Relaxed structures: Li2InAlSe4

In Li2InAlSe4, every Se atom was replaced by S or Te. Each began in the structure of Li2InAlSe4, and the atoms and the lattice relaxed within its symmetry.

Li2InAlS4 (I-4), relaxed in PBEsol (VASP):
{"group": "I-4", "cell": {"a": 5.611, "c": 10.641}, "sites": [["Al", "2d", 0, 0.5, 0.75], ["In", "2a", 0, 0, 0], ["Li", "2b", 0, 0, 0.5], ["Li", "2c", 0, 0.5, 0.25], ["S", "8g", 0.2325, 0.2582, 0.6323]]}

Li2InAlS4 (I-4), held on the lattice of Li2InAlSe4, relaxed in PBEsol (VASP):
{"group": "I-4", "cell": {"a": 5.902, "c": 11.189}, "sites": [["Al", "2d", 0, 0.5, 0.75], ["In", "2a", 0, 0, 0], ["Li", "2b", 0, 0, 0.5], ["Li", "2c", 0, 0.5, 0.25], ["S", "8g", 0.2214, 0.7335, 0.8677]]}
